Ba3OsSb2O6 (P-3m1)

This crystal was derived from Ba3FeSb2O6 (P-3m1) by replacing Fe by Os.

How was it computed?
r2SCAN: meta-GGA DFT (VASP), gave the structure
PBEsol: plane-wave DFT (Quantum ESPRESSO), relaxed for itself
CHGNet 0.3.0: machine-learned potential, relaxed for itself

Computing times, on virtual CPUs of a shared AMD EPYC server
Method | k-points | One run
r2SCAN (VASP) | 7×7×5 | not given
r2SCAN (GPAW) | 7×7×5 | 11 min on 8 CPUs
PBEsol (Quantum ESPRESSO) | 7×7×5 | not given
SCAN (VASP) | 7×7×5 | not given
rMS-RPBEl (VASP) | 7×7×5 | not given
HSE06 (VASP) | 4×4×3 | not given
HSE03 (VASP) | 4×4×3 | not given
CHGNet 0.3.0 | n/a | under 1 s on 1 CPU
One run is the wall time to compute the 12-atom cell from scratch, at fixed geometry with those k-points, plus any analysis of its bands, orbitals and charges, which differs between methods.

A machine-learned potential finds that this structure, once disturbed, distorts and gains at least 111 meV per atom. The density of states is a broadened average over interpolated bands, and can be 20% or more from the value at the Fermi level itself.

Where are the atoms?
The crystal is trigonal (P-3m1). Its primitive cell in extended XYZ format, in Å:
12
Lattice="5.7986 0 0 -2.8993 5.0217 0 0 0 7.0121" pbc="T T T"
O -1.419 4.167 4.753
O 4.318 0.855 2.259
O 0 1.71 4.753
O 2.899 3.312 2.259
O 1.419 4.167 4.753
O 1.48 0.855 2.259
Os 0 0 3.506
Sb 0 3.348 6.015
Sb 2.899 1.674 0.997
Ba 0 0 0
Ba 0 3.348 2.514
Ba 2.899 1.674 4.498

What is known of its stability?
At 0 K, CHGNet 0.3.0 finds it unstable, with imaginary vibration at the zone centre (down to 68i cm⁻¹).

What does the calculation predict?
Property | Method and value
Formation energy (eV/atom) | r2SCAN gives −1.784, PBEsol gives −1.645
Volume per atom (Å³) | r2SCAN gives 17.02, PBEsol gives 16.73, CHGNet 0.3.0 gives 18.57
Density of states within 0.4 eV of E_F (states/eV per atom) | r2SCAN gives 0.36, PBEsol gives 0.45

It has no band gap in r2SCAN, and the states at the Fermi level are mainly Os d and O p.